Relaxed structures from a DFT study of Y on Sc's site in Sc2O3 (Ia-3)

They can include metastable forms and reference structures, such as a clean host or a free molecule. Learned potentials proposed many of the starting structures, and made any amorphous part.

A periodic cell (O48Sc31Y), relaxed in r2SCAN:
80
Lattice="0 0 -9.8336 0 9.8336 0 9.8336 0 0" pbc="T T T"
Sc 7.363 7.017 -9.82
Sc 2.491 7.686 -9.825
O 3.499 1.28 -8.898
O 6.296 3.637 -8.896
O 1.396 6.177 -8.892
O 8.37 8.508 -8.81
O 0.935 3.5 -8.555
O 8.806 1.459 -8.509
O 5.845 6.302 -8.542
O 4.004 8.43 -8.548
O 6.176 0.941 -8.438
O 3.627 3.98 -8.445
O 8.541 5.831 -8.437
O 1.325 8.804 -8.373
Sc 4.901 2.455 -7.724
Sc 9.82 7.341 -7.689
Sc 2.11 4.903 -7.381
Sc 7.017 4.915 -7.372
Sc 2.816 9.814 -7.368
Sc 7.684 0.01 -7.344
Sc 9.816 2.469 -7.019
Sc 4.921 7.37 -7.023
O 1.28 0.935 -6.337
O 8.537 3.987 -6.306
O 3.629 5.85 -6.317
O 6.196 8.893 -6.3
O 3.978 1.387 -6.209
O 5.846 3.52 -6.207
O 0.937 6.299 -6.2
O 8.891 8.435 -6.18
O 1.388 3.627 -5.858
O 3.531 8.538 -5.851
O 8.432 1.29 -5.833
O 6.313 6.203 -5.848
Sc 0 0 -4.92
Sc 4.916 0 -4.919
Sc 2.455 2.11 -4.935
Sc 7.368 2.813 -4.916
Sc 4.914 4.916 -4.919
Sc 9.832 4.917 -4.92
Sc 2.463 7.019 -4.923
Sc 7.378 7.723 -4.905
O 6.301 1.295 -3.987
O 3.515 3.63 -3.989
O 8.442 6.205 -3.981
O 1.4 8.543 -4.006
O 0.942 1.398 -3.658
O 8.895 3.533 -3.64
O 3.986 6.313 -3.632
O 5.855 8.445 -3.629
O 3.634 0.94 -3.537
O 6.203 3.983 -3.521
O 1.294 5.846 -3.535
O 8.553 8.897 -3.502
Sc 4.91 2.463 -2.818
Sc 0.016 7.363 -2.818
Sc 7.018 0.018 -2.471
Sc 2.813 4.92 -2.466
Sc 7.722 4.928 -2.458
Sc 2.146 9.821 -2.494
Sc 0.01 2.493 -2.151
Sc 4.929 7.379 -2.113
O 8.507 1.029 -1.462
O 1.289 4.001 -1.403
O 6.205 5.854 -1.393
O 3.654 8.892 -1.398
O 5.826 1.402 -1.291
O 3.984 3.53 -1.298
O 8.894 6.332 -1.283
O 1.024 8.374 -1.328
O 1.461 1.327 -1.028
O 8.434 3.655 -0.945
O 3.533 6.198 -0.942
O 6.333 8.553 -0.942
Y 0 0 -0.002
Sc 7.339 2.148 -0.013
Sc 2.469 2.817 -0.016
Sc -0.001 4.916 -0.003
Sc 4.914 4.917 -0.004
Sc 4.916 9.832 -0.002

A periodic cell (O48Sc31Y, charge +2), relaxed in r2SCAN:
80
Lattice="0 0 -9.8336 0 9.8336 0 9.8336 0 0" pbc="T T T"
Sc 7.279 2.184 -9.752
Sc 0.009 4.874 -9.818
Sc 7.401 7.075 -9.814
Sc 2.7 7.563 -9.618
Y 0.235 0.252 -9.472
O 3.476 1.277 -8.877
O 6.312 3.634 -8.859
O 1.409 6.119 -8.897
O 8.466 8.591 -8.841
O 8.722 1.554 -8.459
O 0.947 3.453 -8.543
O 8.543 5.831 -8.457
O 5.877 6.314 -8.535
O 4.106 8.443 -8.501
O 6.126 0.934 -8.436
O 3.66 3.994 -8.424
O 1.446 8.697 -8.395
Sc 4.887 2.463 -7.679
Sc 9.821 7.31 -7.712
Sc 7.659 0.004 -7.342
Sc 2.119 4.882 -7.348
Sc 7.03 4.921 -7.348
Sc 2.875 9.812 -7.312
Sc 9.802 2.519 -6.959
Sc 4.944 7.335 -6.973
O 1.265 0.916 -6.422
O 8.538 4.012 -6.271
O 3.622 5.845 -6.295
O 6.192 8.883 -6.289
O 3.981 1.379 -6.181
O 5.857 3.506 -6.187
O 0.944 6.298 -6.193
O 8.894 8.424 -6.235
O 8.437 1.282 -5.829
O 1.393 3.627 -5.831
O 6.305 6.173 -5.845
O 3.528 8.53 -5.816
Sc 7.357 7.709 -4.963
Sc 9.824 9.815 -4.963
Sc 2.476 2.123 -4.939
Sc 7.376 2.8 -4.903
Sc 0.013 4.931 -4.896
Sc 4.917 4.896 -4.907
Sc 2.448 7.016 -4.888
Sc 4.917 9.821 -4.898
O 6.31 1.267 -3.974
O 3.531 3.608 -3.968
O 8.421 6.205 -3.962
O 1.372 8.525 -3.909
O 0.962 1.414 -3.714
O 8.447 8.879 -3.681
O 8.915 3.531 -3.632
O 3.978 6.291 -3.616
O 5.814 8.416 -3.619
O 3.646 0.931 -3.498
O 6.224 3.972 -3.506
O 1.275 5.872 -3.496
Sc 9.706 7.384 -2.88
Sc 4.951 2.459 -2.807
Sc 2.111 0.076 -2.523
Sc 2.823 4.915 -2.472
Sc 6.99 9.749 -2.529
Sc 7.74 4.893 -2.446
Sc 0.128 2.531 -2.188
Sc 4.904 7.341 -2.1
O 8.891 0.551 -1.605
O 0.015 9.223 -1.645
O 1.314 4.022 -1.397
O 6.253 5.867 -1.383
O 5.985 1.371 -1.308
O 4.045 3.515 -1.286
O 8.963 6.331 -1.273
O 3.395 8.799 -1.308
O 1.542 1.403 -1.033
O 8.48 3.484 -0.986
O 3.58 6.146 -0.92
O 6.244 8.544 -0.948
Sc 4.894 0.032 -0.011
Sc 2.529 2.869 -0.003
Sc 4.976 4.912 0

A periodic cell (O48Sc31Y), relaxed in r2SCAN:
80
Lattice="0 0 -9.8336 0 9.8336 0 9.8336 0 0" pbc="T T T"
Sc 7.373 2.105 -9.832
O 3.585 1.327 -8.965
O 6.319 3.628 -8.899
O 1.391 6.181 -8.905
O 8.403 8.535 -8.898
O 8.899 1.387 -8.55
O 4.002 8.368 -8.6
O 0.94 3.513 -8.544
O 8.544 5.84 -8.45
O 5.865 6.298 -8.549
O 1.215 8.833 -8.506
O 6.205 0.93 -8.439
O 3.632 3.99 -8.442
Sc 4.934 2.475 -7.73
Sc 9.809 7.354 -7.733
Sc 2.113 4.919 -7.376
Sc 7.025 4.922 -7.378
Y 2.777 9.831 -7.379
Sc 7.72 9.829 -7.376
Sc 9.807 2.48 -7.022
Sc 4.934 7.36 -7.026
O 1.216 1 -6.252
O 8.543 3.998 -6.306
O 3.633 5.847 -6.31
O 6.204 8.899 -6.315
O 4 1.462 -6.159
O 5.865 3.539 -6.209
O 0.94 6.325 -6.209
O 8.9 8.443 -6.204
O 8.402 1.298 -5.858
O 6.317 6.208 -5.853
O 1.392 3.652 -5.849
O 3.585 8.506 -5.791
Sc 4.935 0.014 -4.896
Sc 9.801 0.022 -4.897
Sc 2.447 2.141 -4.888
Sc 7.371 2.818 -4.915
Sc 0.002 4.926 -4.917
Sc 4.918 4.917 -4.918
Sc 2.465 7.018 -4.906
Sc 7.375 7.73 -4.92
O 6.32 1.298 -3.968
O 3.523 3.639 -3.974
O 8.434 6.208 -3.984
O 1.388 8.555 -4.001
O 0.933 1.401 -3.603
O 8.901 3.525 -3.629
O 3.986 6.304 -3.627
O 5.859 8.444 -3.629
O 3.626 0.948 -3.508
O 6.205 3.982 -3.521
O 1.289 5.855 -3.52
O 8.539 8.897 -3.518
Sc 4.92 2.462 -2.805
Sc 9.832 7.375 -2.82
Sc 2.105 0.002 -2.46
Sc 7.026 0.002 -2.46
Sc 2.81 4.913 -2.461
Sc 7.728 4.914 -2.461
Sc 9.829 2.459 -2.101
Sc 4.919 7.371 -2.118
O 8.537 0.942 -1.403
O 1.29 3.974 -1.401
O 6.204 5.848 -1.401
O 3.627 8.887 -1.411
O 5.857 1.393 -1.291
O 3.985 3.526 -1.294
O 8.899 6.305 -1.294
O 0.931 8.435 -1.319
O 6.319 8.538 -0.955
O 1.386 1.281 -0.917
O 8.433 3.625 -0.937
O 3.522 6.194 -0.949
Sc 2.466 2.817 -0.011
Sc 0.001 4.907 -0.005
Sc 4.918 4.916 -0.004
Sc 7.371 7.017 -0.011
Sc 2.446 7.693 -0.038
Sc 4.934 9.821 -0.022
Sc 9.802 9.813 -0.026

A periodic cell (O48Sc31Y, charge +2), relaxed in r2SCAN:
80
Lattice="0 0 -9.8336 0 9.8336 0 9.8336 0 0" pbc="T T T"
O 3.606 1.338 -8.989
O 6.318 3.632 -8.895
O 8.456 8.536 -8.891
O 1.378 6.35 -8.839
O 8.827 1.442 -8.592
O 0.941 3.565 -8.574
O 3.943 8.339 -8.617
O 3.63 4.004 -8.457
O 5.874 6.307 -8.544
O 6.184 0.927 -8.439
O 8.545 5.831 -8.436
O 0.936 9.327 -7.938
Sc 4.943 2.506 -7.739
Sc 9.727 7.297 -7.639
Y 3.006 0.003 -7.373
Sc 7.71 0 -7.376
Sc 2.111 4.916 -7.378
Sc 7.021 4.916 -7.376
Sc 9.728 2.537 -7.114
Sc 4.942 7.326 -7.011
O 0.932 0.499 -6.814
O 8.546 4.001 -6.315
O 3.629 5.826 -6.297
O 6.184 8.906 -6.315
O 5.874 3.526 -6.206
O 0.941 6.266 -6.18
O 8.825 8.393 -6.16
O 3.945 1.498 -6.129
O 8.457 1.298 -5.86
O 1.378 3.483 -5.913
O 6.318 6.199 -5.856
O 3.607 8.496 -5.761
Sc 4.957 0.005 -4.857
Sc 7.387 2.806 -4.915
Sc 0.014 4.891 -4.898
Sc 4.951 4.925 -4.913
Sc 2.478 7.004 -4.89
Sc 7.359 7.689 -4.897
Sc 9.743 9.77 -4.856
Sc 2.545 2.214 -4.794
O 6.343 1.291 -3.966
O 3.551 3.661 -3.951
O 8.471 6.194 -3.972
O 1.385 8.538 -3.963
O 0.957 1.378 -3.731
O 8.908 3.514 -3.634
O 4.002 6.3 -3.627
O 5.877 8.449 -3.623
O 3.657 0.972 -3.466
O 6.226 3.98 -3.522
O 1.304 5.842 -3.509
O 8.551 8.869 -3.491
Sc 4.967 2.471 -2.777
Sc 0.02 7.353 -2.784
Sc 2.124 0 -2.461
Sc 7.036 -0.001 -2.459
Sc 2.827 4.917 -2.459
Sc 7.738 4.918 -2.458
Sc 0.02 2.481 -2.135
Sc 4.966 7.361 -2.142
O 3.656 8.861 -1.452
O 8.551 0.964 -1.429
O 1.303 3.992 -1.409
O 6.226 5.854 -1.395
O 5.877 1.384 -1.295
O 4.001 3.533 -1.291
O 8.91 6.319 -1.284
O 0.957 8.454 -1.186
O 1.384 1.292 -0.958
O 3.551 6.174 -0.966
O 6.342 8.542 -0.951
O 8.471 3.639 -0.947
Sc 9.741 0.063 -0.063
Sc 2.546 7.622 -0.121
Sc 4.955 9.829 -0.061
Sc 7.359 2.143 -0.022
Sc 2.477 2.827 -0.032
Sc 0.013 4.941 -0.02
Sc 4.952 4.908 -0.005
Sc 7.388 7.027 -0.003

A periodic cell (O96Sc63Y), relaxed in r2SCAN:
160
Lattice="-9.8336 -9.8336 0 -9.8336 0 -9.8336 0 -9.8336 -9.8336" pbc="T T T"
O -11.266 -11.127 -18.729
O -13.819 -13.357 -18.378
O -16.039 -15.679 -18.273
Sc -12.646 -14.748 -17.208
Sc -11.951 -9.832 -17.208
Sc -14.755 -12.29 -16.858
Sc -9.864 -7.355 -16.852
O -16.04 -13.811 -16.143
O -13.468 -10.772 -16.144
O -8.619 -8.835 -16.082
O -15.669 -18.204 -15.99
O -13.798 -16.131 -16.041
O -10.774 -11.219 -16.037
O -18.28 -16.019 -15.681
O -13.357 -13.457 -15.69
O -11.264 -8.538 -15.688
Sc -14.749 -14.747 -14.752
Sc -17.21 -12.641 -14.752
Sc -12.296 -11.94 -14.753
Sc -14.733 -19.654 -14.728
Sc -12.286 -16.85 -14.749
Sc -9.867 -9.815 -14.724
Sc -7.39 -7.696 -14.715
O -13.346 -18.371 -13.802
O -16.144 -16.027 -13.8
O -11.228 -13.46 -13.813
O -8.448 -11.117 -13.821
O -13.363 -8.543 -13.811
O -10.768 -16.14 -13.46
O -15.69 -13.353 -13.465
O -13.816 -11.228 -13.467
O -10.774 -6.31 -13.459
O -13.461 -15.686 -13.357
O -18.381 -13.81 -13.355
O -8.547 -13.812 -13.352
O -8.901 -8.439 -13.434
O -11.132 -10.776 -13.347
O -6.207 -8.888 -13.341
Sc -14.747 -17.205 -12.636
Sc -9.834 -12.291 -12.644
Sc -16.86 -14.75 -12.291
Sc -11.938 -14.75 -12.291
Sc -12.646 -9.833 -12.296
Sc -7.729 -9.836 -12.288
Sc -2.814 -9.835 -12.29
Sc -11.942 -4.916 -12.291
Sc -9.833 -17.21 -11.94
Sc -14.746 -12.296 -11.948
Sc -4.921 -12.29 -11.94
Sc -9.838 -7.375 -11.931
O -11.133 -18.724 -11.237
O -8.546 -15.69 -11.231
O -13.461 -13.816 -11.227
O -16.039 -10.78 -11.243
O -6.209 -10.774 -11.226
O -11.124 -8.898 -11.226
O -8.545 -5.858 -11.227
O -10.769 -13.358 -11.123
O -18.734 -11.231 -11.149
O -8.897 -11.23 -11.122
O -13.806 -8.444 -11.128
O -3.981 -8.442 -11.119
O -5.854 -6.312 -11.119
O -10.774 -3.522 -11.124
O -11.227 -16.04 -10.771
O -16.142 -13.473 -10.782
O -6.314 -13.46 -10.77
O -13.345 -11.129 -10.784
O -3.529 -11.123 -10.774
O -8.441 -8.549 -10.762
O -11.234 -6.207 -10.771
Sc -17.222 -11.971 -9.866
Sc -14.733 -9.846 -9.856
Sc -7.371 -16.847 -9.848
Sc -9.833 -14.752 -9.832
Sc -4.921 -14.745 -9.834
Sc -12.288 -12.649 -9.833
Sc -7.377 -11.941 -9.831
Sc -9.837 -9.836 -9.832
Sc -4.921 -9.835 -9.833
Sc -12.293 -7.731 -9.834
Sc -2.463 -7.727 -9.833
Sc -7.375 -7.027 -9.833
Sc -9.837 -4.925 -9.837
Sc -4.915 -4.921 -9.832
Sc -12.305 -2.815 -9.838
O -16.082 -8.504 -8.964
O -8.441 -13.464 -8.894
O -11.231 -11.125 -8.894
O -6.314 -8.547 -8.893
O -13.355 -6.203 -8.898
O -3.523 -6.21 -8.895
O -8.447 -3.648 -8.903
O -15.669 -11.294 -8.593
O -8.894 -16.15 -8.543
O -13.799 -13.371 -8.543
O -5.86 -11.226 -8.544
O -10.772 -8.439 -8.545
O -0.941 -8.446 -8.547
O -8.897 -6.318 -8.547
O -8.619 -0.999 -8.501
O -11.119 -13.818 -8.44
O -8.549 -10.774 -8.439
O -13.46 -8.901 -8.438
O -3.635 -8.895 -8.44
O -6.205 -5.855 -8.44
O -11.133 -3.989 -8.45
Sc -9.836 -12.293 -7.726
Sc -14.733 -7.356 -7.732
Sc -4.921 -7.377 -7.726
Sc -9.865 -2.479 -7.731
Sc -7.729 -14.749 -7.373
Y -16.886 -9.832 -7.376
Sc -11.939 -9.832 -7.375
Sc -7.029 -9.833 -7.374
Sc -7.728 -4.919 -7.378
Sc -2.812 -4.92 -7.377
Sc -9.835 -7.373 -7.024
Sc -4.9 -2.476 -7.02
O -13.46 -10.765 -6.312
O -8.549 -8.893 -6.311
O -11.118 -5.848 -6.312
O -1.298 -5.844 -6.302
O -6.206 -3.987 -6.31
O -8.898 -13.351 -6.205
O -10.772 -11.225 -6.205
O -5.859 -8.438 -6.204
O -3.984 -6.311 -6.206
O -8.894 -3.519 -6.209
O -6.314 -11.12 -5.856
O -11.229 -8.54 -5.856
O -8.44 -6.203 -5.855
O -3.521 -3.63 -5.854
O -6.249 -1.328 -5.787
Sc -12.293 -11.936 -4.918
Sc -9.837 -9.831 -4.918
Sc -4.921 -9.832 -4.918
Sc -7.378 -7.725 -4.916
Sc -2.47 -7.018 -4.911
Sc -9.833 -4.915 -4.918
Sc -4.921 -4.921 -4.916
Sc -0.004 -4.909 -4.913
Sc -7.372 -2.82 -4.904
O -8.443 -11.12 -3.989
O -6.315 -6.206 -3.978
O -1.401 -3.626 -3.98
O -8.897 -8.44 -3.628
O -5.853 -3.532 -3.622
O -3.975 -1.392 -3.624
O -11.124 -10.769 -3.524
O -6.209 -8.894 -3.524
O -3.633 -5.855 -3.519
Sc -9.839 -12.292 -2.82
Sc -4.921 -7.377 -2.809
Sc -7.729 -9.835 -2.463
Sc -7.022 -4.916 -2.458
O -3.634 -3.979 -1.398
O -5.852 -6.3 -1.295
O -8.446 -8.552 -0.93
Sc -0.033 -0.019 -0.026

A periodic cell (O96Sc63Y, charge +2), relaxed in r2SCAN:
160
Lattice="-9.8336 -9.8336 0 -9.8336 0 -9.8336 0 -9.8336 -9.8336" pbc="T T T"
O -11.244 -11.13 -18.725
O -13.828 -13.361 -18.38
O -16.045 -15.688 -18.281
O -8.909 -10.341 -17.771
Sc -12.663 -14.758 -17.206
Sc -12.002 -9.835 -17.209
Sc -14.789 -12.295 -16.872
Sc -9.972 -7.311 -16.94
O -8.91 -9.332 -16.649
O -13.512 -10.778 -16.15
O -16.061 -13.835 -16.138
O -15.725 -18.174 -15.968
O -13.809 -16.144 -16.041
O -10.876 -11.267 -16.006
O -18.319 -16.197 -15.738
O -13.381 -13.468 -15.697
O -11.243 -8.54 -15.694
Sc -12.282 -16.859 -14.753
Sc -14.739 -14.733 -14.76
Sc -9.84 -14.759 -14.741
Sc -17.223 -12.653 -14.746
Sc -12.353 -11.972 -14.739
Sc -9.957 -9.901 -14.701
Sc -4.865 -9.836 -14.684
Sc -9.845 -4.935 -14.738
Sc -7.295 -7.623 -14.629
O -8.474 -11.123 -13.852
O -13.333 -18.378 -13.79
O -16.139 -16.009 -13.782
O -11.243 -13.468 -13.811
O -13.376 -8.55 -13.824
O -8.894 -8.457 -13.583
O -10.775 -16.145 -13.464
O -15.692 -13.359 -13.468
O -13.831 -11.22 -13.467
O -10.785 -6.321 -13.469
O -13.465 -15.687 -13.36
O -18.388 -13.828 -13.351
O -8.55 -13.814 -13.347
O -11.146 -10.79 -13.346
O -6.188 -8.875 -13.318
Sc -14.716 -17.203 -12.61
Sc -9.84 -12.318 -12.639
Sc -16.867 -14.752 -12.292
Sc -11.945 -14.752 -12.292
Sc -7.732 -9.854 -12.309
Sc -2.816 -9.852 -12.282
Sc -12.65 -9.819 -12.304
Sc -11.951 -4.918 -12.292
Sc -14.716 -12.302 -11.974
Sc -9.84 -7.377 -11.965
Sc -9.839 -17.186 -11.947
Sc -4.929 -12.298 -11.935
O -16.02 -10.795 -11.266
O -11.117 -8.887 -11.251
O -11.146 -18.713 -11.239
O -8.549 -15.692 -11.237
O -13.465 -13.818 -11.225
O -6.222 -10.78 -11.24
O -8.553 -5.845 -11.233
O -10.775 -13.358 -11.121
O -8.901 -11.231 -11.14
O -3.996 -8.452 -11.118
O -13.798 -8.441 -11.135
O -5.857 -6.311 -11.117
O -10.785 -3.515 -11.116
O -18.727 -11.214 -11.003
O -11.242 -16.035 -10.774
O -16.139 -13.495 -10.801
O -6.317 -13.463 -10.77
O -13.333 -11.126 -10.796
O -3.541 -11.121 -10.761
O -8.444 -8.54 -10.828
O -11.212 -6.202 -10.776
Sc -17.129 -12.047 -9.955
Sc -7.372 -16.843 -9.858
Sc -14.698 -9.834 -9.901
Sc -0.124 -9.77 -9.884
Sc -9.84 -14.745 -9.844
Sc -4.928 -14.741 -9.844
Sc -12.282 -12.644 -9.832
Sc -7.391 -11.949 -9.836
Sc -9.835 -9.843 -9.848
Sc -4.952 -9.836 -9.827
Sc -12.272 -7.726 -9.84
Sc -2.519 -7.699 -9.847
Sc -7.389 -7.018 -9.84
Sc -9.845 -4.902 -9.847
Sc -4.905 -4.937 -9.825
Sc -12.323 -2.808 -9.839
O -16.05 -8.504 -8.992
O -8.441 -13.476 -8.886
O -11.226 -11.125 -8.894
O -6.35 -8.538 -8.894
O -13.354 -6.208 -8.905
O -3.548 -6.203 -8.889
O -8.486 -3.474 -8.848
O -8.916 -16.157 -8.565
O -15.726 -11.329 -8.617
O -5.88 -11.228 -8.551
O -10.76 -8.436 -8.558
O -1.043 -8.405 -8.579
O -8.905 -6.257 -8.553
O -13.81 -13.36 -8.545
O -11.128 -13.821 -8.442
O -8.561 -10.777 -8.448
O -13.462 -8.909 -8.441
O -3.679 -8.892 -8.434
O -6.228 -5.834 -8.447
O -11.148 -3.995 -8.436
Sc -14.713 -7.329 -7.754
Sc -9.837 -12.304 -7.723
Sc -4.955 -7.374 -7.713
Sc -9.973 -2.526 -7.645
Sc -7.738 -14.777 -7.386
Y -16.67 -9.835 -7.376
Sc -11.93 -9.834 -7.375
Sc -7.049 -9.835 -7.375
Sc -7.738 -4.894 -7.366
Sc -2.829 -4.913 -7.38
Sc -9.836 -7.365 -7.028
Sc -4.88 -2.508 -6.998
O -13.462 -10.76 -6.309
O -8.561 -8.894 -6.304
O -11.127 -5.847 -6.31
O -1.313 -5.841 -6.317
O -6.212 -3.981 -6.304
O -8.905 -13.414 -6.2
O -10.761 -11.233 -6.193
O -5.879 -8.44 -6.199
O -3.993 -6.309 -6.205
O -8.916 -3.514 -6.187
O -6.35 -11.132 -5.857
O -11.225 -8.544 -5.857
O -8.441 -6.195 -5.865
O -3.52 -3.629 -5.847
O -6.218 -1.333 -5.759
Sc -12.273 -11.944 -4.912
Sc -9.834 -9.827 -4.903
Sc -4.952 -9.835 -4.924
Sc -7.39 -7.721 -4.914
Sc -2.489 -7.029 -4.913
Sc -4.927 -4.929 -4.907
Sc -7.373 -2.828 -4.893
O -6.317 -6.207 -3.981
O -1.379 -3.635 -3.976
O -8.444 -11.131 -3.924
O -8.902 -8.441 -3.612
O -5.856 -3.532 -3.619
O -3.966 -1.397 -3.616
O -11.117 -10.783 -3.5
O -6.223 -8.89 -3.511
O -3.634 -5.858 -3.522
Sc -9.84 -12.294 -2.787
Sc -4.929 -7.372 -2.816
Sc -7.024 -4.919 -2.459
Sc -7.732 -9.818 -2.442
O -3.634 -3.98 -1.397
O -5.855 -6.305 -1.299
O -8.473 -8.549 -0.899

A periodic cell (O48Sc31Y, charge +2), relaxed in HSE06:
80
Lattice="0 0 -9.8336 0 9.8336 0 9.8336 0 0" pbc="T T T"
O 3.616 1.345 -8.991
O 6.309 3.633 -8.895
O 8.463 8.534 -8.89
O 1.375 6.357 -8.844
O 8.823 1.436 -8.59
O 0.938 3.581 -8.567
O 3.945 8.338 -8.628
O 3.627 4.003 -8.461
O 5.873 6.301 -8.54
O 6.187 0.928 -8.442
O 8.54 5.839 -8.44
O 0.945 9.335 -7.93
Sc 4.944 2.509 -7.744
Sc 9.724 7.295 -7.641
Y 3.006 -0.001 -7.377
Sc 2.113 4.917 -7.375
Sc 7.015 4.918 -7.376
Sc 7.709 9.832 -7.376
Sc 9.724 2.538 -7.111
Sc 4.944 7.323 -7.007
O 0.944 0.494 -6.824
O 8.54 3.996 -6.312
O 3.627 5.831 -6.291
O 6.186 8.904 -6.31
O 5.873 3.535 -6.213
O 0.937 6.255 -6.183
O 8.823 8.394 -6.161
O 3.944 1.493 -6.125
O 8.464 1.299 -5.862
O 1.375 3.476 -5.908
O 6.309 6.201 -5.856
O 3.616 8.488 -5.762
Sc 7.382 2.806 -4.916
Sc 0.009 4.89 -4.896
Sc 4.948 4.923 -4.913
Sc 2.478 7 -4.888
Sc 7.358 7.691 -4.899
Sc 4.959 9.83 -4.855
Sc 9.741 9.766 -4.857
Sc 2.558 2.218 -4.787
O 6.334 1.289 -3.965
O 8.472 6.194 -3.969
O 1.377 8.534 -3.955
O 3.558 3.656 -3.947
O 0.966 1.375 -3.734
O 8.905 3.519 -3.632
O 4.001 6.294 -3.624
O 5.884 8.455 -3.62
O 3.656 0.973 -3.472
O 6.227 3.975 -3.53
O 1.307 5.843 -3.516
O 8.551 8.871 -3.501
Sc 4.969 2.471 -2.778
Sc 0.014 7.35 -2.786
Sc 2.122 0.002 -2.459
Sc 7.038 0.001 -2.458
Sc 2.832 4.914 -2.459
Sc 7.736 4.915 -2.46
Sc 0.014 2.484 -2.131
Sc 4.969 7.362 -2.141
O 8.551 0.963 -1.416
O 1.306 3.99 -1.402
O 6.227 5.857 -1.389
O 3.656 8.862 -1.446
O 5.883 1.382 -1.297
O 4.001 3.537 -1.293
O 8.904 6.311 -1.287
O 0.966 8.461 -1.185
O 1.375 1.3 -0.961
O 3.558 6.176 -0.973
O 6.334 8.545 -0.952
O 8.472 3.638 -0.949
Sc 4.959 0.003 -0.064
Sc 9.741 0.067 -0.061
Sc 2.557 7.614 -0.134
Sc 7.359 2.142 -0.017
Sc 2.477 2.834 -0.027
Sc 0.008 4.942 -0.022
Sc 4.948 4.911 -0.005
Sc 7.383 7.026 -0.005

A periodic cell (O48Sc31Y), relaxed in HSE06:
80
Lattice="0 0 -9.8336 0 9.8336 0 9.8336 0 0" pbc="T T T"
O 3.591 1.332 -8.961
O 6.311 3.623 -8.897
O 1.384 6.186 -8.902
O 8.409 8.531 -8.893
O 3.997 8.377 -8.594
O 8.895 1.383 -8.546
O 0.943 3.517 -8.54
O 8.54 5.841 -8.457
O 5.87 6.29 -8.543
O 1.219 8.832 -8.51
O 6.21 0.935 -8.446
O 3.628 3.985 -8.449
Sc 4.934 2.476 -7.734
Sc 9.808 7.354 -7.736
Y 2.781 0 -7.378
Sc 7.723 -0.001 -7.376
Sc 2.109 4.917 -7.377
Sc 7.022 4.918 -7.378
Sc 9.807 2.48 -7.018
Sc 4.936 7.36 -7.023
O 8.539 3.992 -6.3
O 3.629 5.848 -6.305
O 6.209 8.899 -6.308
O 1.221 1.004 -6.245
O 3.997 1.458 -6.162
O 5.87 3.543 -6.213
O 0.945 6.317 -6.215
O 8.896 8.451 -6.209
O 8.409 1.303 -5.859
O 1.386 3.647 -5.852
O 6.312 6.212 -5.857
O 3.592 8.502 -5.793
Sc 4.934 0.014 -4.895
Sc 9.801 0.022 -4.897
Sc 2.447 2.138 -4.886
Sc 7.372 2.822 -4.913
Sc 0.002 4.926 -4.918
Sc 4.918 4.917 -4.918
Sc 2.464 7.014 -4.909
Sc 7.375 7.733 -4.921
O 6.313 1.301 -3.965
O 3.529 3.635 -3.969
O 8.441 6.213 -3.981
O 1.38 8.55 -4
O 0.937 1.393 -3.597
O 8.897 3.534 -3.623
O 3.982 6.301 -3.623
O 5.861 8.447 -3.626
O 3.622 0.949 -3.515
O 6.21 3.981 -3.526
O 1.294 5.861 -3.526
O 8.534 8.892 -3.524
Sc 4.92 2.462 -2.807
Sc 9.832 7.375 -2.824
Sc 7.022 0 -2.462
Sc 2.814 4.917 -2.461
Sc 7.732 4.917 -2.46
Sc 2.101 9.832 -2.46
Sc 9.83 2.46 -2.098
Sc 4.919 7.371 -2.114
O 8.533 0.943 -1.399
O 1.295 3.973 -1.395
O 6.209 5.853 -1.394
O 3.622 8.882 -1.405
O 5.862 1.384 -1.298
O 3.981 3.534 -1.299
O 8.896 6.302 -1.298
O 0.935 8.438 -1.323
O 3.529 6.199 -0.951
O 6.313 8.534 -0.958
O 1.379 1.284 -0.922
O 8.44 3.621 -0.94
Sc 7.372 2.101 -0.001
Sc 2.466 2.82 -0.013
Sc 0.002 4.907 -0.005
Sc 4.919 4.916 -0.004
Sc 7.371 7.014 -0.009
Sc 2.446 7.696 -0.035
Sc 4.933 9.822 -0.022
Sc 9.802 9.813 -0.027
